Relaxed structures: Ti3Rh2Cu2Al

Biaxial strain was applied to Ti3Rh2Cu2Al in the (001) plane. Positive strain is tensile. Indices refer to the conventional cell of the ordered crystal (Pmm2). On the tetragonal axes of the simpler crystal in which Rh and Cu aren't told apart, (001) is of the type {001}. The atoms and the rest of the lattice relaxed, so that the only stress is the imposed one.

Ti3Rh2Cu2Al (Pmm2), relaxed in r2SCAN (VASP):
{"group": "Pmm2", "cell": {"a": 4.342, "b": 4.411, "c": 6.094}, "sites": [["Al", "1b", 0, 0.5, 0.6507], ["Cu", "1b", 0, 0.5, 0.0961], ["Cu", "1d", 0.5, 0.5, 0.8826], ["Rh", "1a", 0, 0, 0.8568], ["Rh", "1c", 0.5, 0, 0.1585], ["Ti", "1a", 0, 0, 0.3534], ["Ti", "1c", 0.5, 0, 0.6592], ["Ti", "1d", 0.5, 0.5, 0.3427]]}

Ti3Rh2Cu2Al (Pmm2), relaxed in PBEsol (GPAW):
{"group": "Pmm2", "cell": {"a": 4.3, "b": 4.377, "c": 6.08}, "sites": [["Al", "1b", 0, 0.5, 0.6494], ["Cu", "1b", 0, 0.5, 0.1004], ["Cu", "1d", 0.5, 0.5, 0.8816], ["Rh", "1a", 0, 0, 0.8601], ["Rh", "1c", 0.5, 0, 0.1537], ["Ti", "1a", 0, 0, 0.3579], ["Ti", "1c", 0.5, 0, 0.6525], ["Ti", "1d", 0.5, 0.5, 0.3443]]}

Ti3Rh2Cu2Al (Pmm2), relaxed in BLYP (VASP):
{"group": "Pmm2", "cell": {"a": 4.399, "b": 4.473, "c": 6.315}, "sites": [["Al", "1b", 0, 0.5, 0.6484], ["Cu", "1b", 0, 0.5, 0.0986], ["Cu", "1d", 0.5, 0.5, 0.8814], ["Rh", "1a", 0, 0, 0.8482], ["Rh", "1c", 0.5, 0, 0.1657], ["Ti", "1a", 0, 0, 0.3589], ["Ti", "1c", 0.5, 0, 0.6542], ["Ti", "1d", 0.5, 0.5, 0.3445]]}

Ti3Rh2Cu2Al (Pmm2), +0.8% biaxial strain in the (001) plane, relaxed in r2SCAN (VASP):
{"group": "Pmm2", "cell": {"a": 4.377, "b": 4.446, "c": 6.021}, "sites": [["Al", "1b", 0, 0.5, 0.6509], ["Cu", "1b", 0, 0.5, 0.0966], ["Cu", "1d", 0.5, 0.5, 0.882], ["Rh", "1a", 0, 0, 0.8564], ["Rh", "1c", 0.5, 0, 0.1594], ["Ti", "1a", 0, 0, 0.3501], ["Ti", "1c", 0.5, 0, 0.6624], ["Ti", "1d", 0.5, 0.5, 0.3422]]}

Ti3Rh2Cu2Al (Pmm2), +0.8% biaxial strain in the (001) plane, relaxed in PBEsol (GPAW):
{"group": "Pmm2", "cell": {"a": 4.336, "b": 4.413, "c": 6.005}, "sites": [["Al", "1b", 0, 0.5, 0.6497], ["Cu", "1b", 0, 0.5, 0.1008], ["Cu", "1d", 0.5, 0.5, 0.881], ["Rh", "1a", 0, 0, 0.8595], ["Rh", "1c", 0.5, 0, 0.155], ["Ti", "1a", 0, 0, 0.3545], ["Ti", "1c", 0.5, 0, 0.6561], ["Ti", "1d", 0.5, 0.5, 0.3434]]}

Ti3Rh2Cu2Al (Pmm2), +1.6% biaxial strain in the (001) plane, relaxed in r2SCAN (VASP):
{"group": "Pmm2", "cell": {"a": 4.412, "b": 4.482, "c": 5.951}, "sites": [["Al", "1b", 0, 0.5, 0.6511], ["Cu", "1b", 0, 0.5, 0.0979], ["Cu", "1d", 0.5, 0.5, 0.8808], ["Rh", "1a", 0, 0, 0.8562], ["Rh", "1c", 0.5, 0, 0.1599], ["Ti", "1a", 0, 0, 0.3471], ["Ti", "1c", 0.5, 0, 0.6651], ["Ti", "1d", 0.5, 0.5, 0.342]]}

Ti3Rh2Cu2Al (Pmm2), +1.6% biaxial strain in the (001) plane, relaxed in PBEsol (GPAW):
{"group": "Pmm2", "cell": {"a": 4.37, "b": 4.448, "c": 5.933}, "sites": [["Al", "1b", 0, 0.5, 0.6499], ["Cu", "1b", 0, 0.5, 0.1016], ["Cu", "1d", 0.5, 0.5, 0.8802], ["Rh", "1a", 0, 0, 0.8588], ["Rh", "1c", 0.5, 0, 0.1562], ["Ti", "1a", 0, 0, 0.351], ["Ti", "1c", 0.5, 0, 0.6594], ["Ti", "1d", 0.5, 0.5, 0.3429]]}

Ti3Rh2Cu2Al (Pmm2), +2.4% biaxial strain in the (001) plane, relaxed in r2SCAN (VASP):
{"group": "Pmm2", "cell": {"a": 4.447, "b": 4.517, "c": 5.881}, "sites": [["Al", "1b", 0, 0.5, 0.6512], ["Cu", "1b", 0, 0.5, 0.1001], ["Cu", "1d", 0.5, 0.5, 0.8792], ["Rh", "1a", 0, 0, 0.8558], ["Rh", "1c", 0.5, 0, 0.1603], ["Ti", "1a", 0, 0, 0.3442], ["Ti", "1c", 0.5, 0, 0.6674], ["Ti", "1d", 0.5, 0.5, 0.3418]]}

Ti3Rh2Cu2Al (Pmm2), +2.4% biaxial strain in the (001) plane, relaxed in PBEsol (GPAW):
{"group": "Pmm2", "cell": {"a": 4.405, "b": 4.483, "c": 5.866}, "sites": [["Al", "1b", 0, 0.5, 0.65], ["Cu", "1b", 0, 0.5, 0.1028], ["Cu", "1d", 0.5, 0.5, 0.8791], ["Rh", "1a", 0, 0, 0.8584], ["Rh", "1c", 0.5, 0, 0.1569], ["Ti", "1a", 0, 0, 0.348], ["Ti", "1c", 0.5, 0, 0.6621], ["Ti", "1d", 0.5, 0.5, 0.3427]]}

Ti3Rh2Cu2Al (Pmm2), +2.4% biaxial strain in the (001) plane, relaxed in BLYP (VASP):
{"group": "Pmm2", "cell": {"a": 4.504, "b": 4.58, "c": 6.061}, "sites": [["Al", "1b", 0, 0.5, 0.6507], ["Cu", "1b", 0, 0.5, 0.1027], ["Cu", "1d", 0.5, 0.5, 0.8767], ["Rh", "1a", 0, 0, 0.8487], ["Rh", "1c", 0.5, 0, 0.1661], ["Ti", "1a", 0, 0, 0.349], ["Ti", "1c", 0.5, 0, 0.663], ["Ti", "1d", 0.5, 0.5, 0.3432]]}

Ti3Rh2Cu2Al (Pmm2), +2.4% biaxial strain in the (001) plane, other dimensions held, relaxed in r2SCAN (VASP):
{"group": "Pmm2", "cell": {"a": 4.447, "b": 4.517, "c": 6.093}, "sites": [["Al", "1b", 0, 0.5, 0.6524], ["Cu", "1b", 0, 0.5, 0.095], ["Cu", "1d", 0.5, 0.5, 0.8837], ["Rh", "1a", 0, 0, 0.854], ["Rh", "1c", 0.5, 0, 0.1627], ["Ti", "1a", 0, 0, 0.3457], ["Ti", "1c", 0.5, 0, 0.6664], ["Ti", "1d", 0.5, 0.5, 0.3401]]}

Ti3Rh2Cu2Al (Pmm2), +2.4% biaxial strain in the (001) plane, other dimensions held, relaxed in PBEsol (GPAW):
{"group": "Pmm2", "cell": {"a": 4.405, "b": 4.483, "c": 6.078}, "sites": [["Al", "1b", 0, 0.5, 0.651], ["Cu", "1b", 0, 0.5, 0.0983], ["Cu", "1d", 0.5, 0.5, 0.8835], ["Rh", "1a", 0, 0, 0.8563], ["Rh", "1c", 0.5, 0, 0.1596], ["Ti", "1a", 0, 0, 0.3492], ["Ti", "1c", 0.5, 0, 0.6613], ["Ti", "1d", 0.5, 0.5, 0.3407]]}
